Relaxed structures: Sc2GaAlO6

One point defect at a time was put into Sc2GaAlO6: Ga-on-Al antisite; Sc vacancy (site 1 of 2); Al interstitial. The perfect cell has 40 atoms. Its lattice was held, and the atoms relaxed.

A neutral Ga-on-Al antisite in Sc2GaAlO6 (R3), 40-atom cell, relaxed in PBEsol (Quantum ESPRESSO):
{"group": "R3", "cell": {"a": 10.199, "c": 13.722}, "sites": [["Al", "9b", 0.0001, 0.4998, 0.8486], ["Ga", "3a", 0, 0, 0.1479], ["Ga", "3a", 0, 0, 0.8508], ["Ga", "9b", 0.0023, 0.5017, 0.148], ["O", "9b", 0.0054, 0.8196, 0.5807], ["O", "9b", 0.0066, 0.3198, 0.5804], ["O", "9b", 0.0152, 0.8544, 0.2479], ["O", "9b", 0.0208, 0.1827, 0.088], ["O", "9b", 0.022, 0.6838, 0.0886], ["O", "9b", 0.1555, 0.0085, 0.7523], ["O", "9b", 0.1627, 0.4792, 0.0884], ["O", "9b", 0.1747, 0.6866, 0.5817], ["Sc", "3a", 0, 0, 0.3582], ["Sc", "3a", 0, 0, 0.6381], ["Sc", "9b", 0.0003, 0.5009, 0.3584], ["Sc", "9b", 0.1668, 0.3356, 0.9719]]}

A neutral Sc vacancy (site 1 of 2) in Sc2GaAlO6 (R3), 40-atom cell, spin-polarized, relaxed in PBEsol (Quantum ESPRESSO):
{"group": "R3", "cell": {"a": 10.199, "c": 13.722}, "sites": [["Al", "3a", 0, 0, 0.843], ["Al", "9b", 0.0063, 0.5023, 0.8464], ["Ga", "3a", 0, 0, 0.1421], ["Ga", "9b", 0.0089, 0.5052, 0.1461], ["O", "9b", 0.0004, 0.3137, 0.5832], ["O", "9b", 0.0065, 0.7994, 0.5769], ["O", "9b", 0.0106, 0.8532, 0.2457], ["O", "9b", 0.0167, 0.1836, 0.0876], ["O", "9b", 0.0182, 0.6835, 0.0851], ["O", "9b", 0.1589, 0.0123, 0.7657], ["O", "9b", 0.1658, 0.4786, 0.0885], ["O", "9b", 0.1687, 0.1457, 0.9213], ["Sc", "3a", 0, 0, 0.355], ["Sc", "9b", 0.0043, 0.5033, 0.6378], ["Sc", "9b", 0.0211, 0.5074, 0.3565]]}

A neutral Al interstitial in Sc2GaAlO6 (R3), 40-atom cell, spin-polarized, relaxed in PBEsol (Quantum ESPRESSO):
41
Lattice="-5.0996 2.9442 -4.5739 5.0996 2.9442 -4.5739 0 -5.8885 -4.5739" pbc="T T T"
Al 0.022 -0.011 -11.428
O 0.643 -1.377 -10.288
O -1.48 0.146 -10.288
O 0.933 1.159 -10.347
Sc 2.596 -1.595 -9.592
Sc -0.065 2.721 -9.586
Sc -2.517 -1.468 -9.487
Sc 0.074 -0.035 -8.654
O -3.615 -2.922 -8.134
O 1.323 2.629 -8.13
O 1.734 -2.685 -7.986
O -0.997 -1.599 -7.963
O 1.953 -0.046 -7.97
O -0.992 1.603 -7.97
O 4.246 -1.545 -7.891
O -3.247 -0.144 -7.933
O -0.717 4.4 -7.886
Al 0.076 -2.882 -7.115
Al 2.517 1.555 -7.134
Al -2.61 1.426 -7.019
Ga 2.603 -1.4 -6.66
O 3.042 3.392 -6.741
Ga -2.456 -1.452 -6.554
Ga -0.049 2.908 -6.614
O 0.853 -4.175 -5.93
O -1.431 -2.908 -5.83
O 0.851 -1.612 -5.85
O -1.74 0.13 -5.798
O 3.232 0.306 -5.769
O 1.144 1.632 -5.809
O -1.824 2.755 -5.829
O -3.961 1.214 -5.68
Sc 0.115 0.061 -5.102
Ga 5.025 2.624 -4.806
Sc 0.016 -2.867 -4.234
Sc -2.518 1.255 -4.075
Sc 2.454 1.411 -3.987
O -0.44 1.574 -3.662
O -0.91 -1.225 -3.485
O 1.426 -0.242 -3.367
Al -0.208 0.232 -2.46
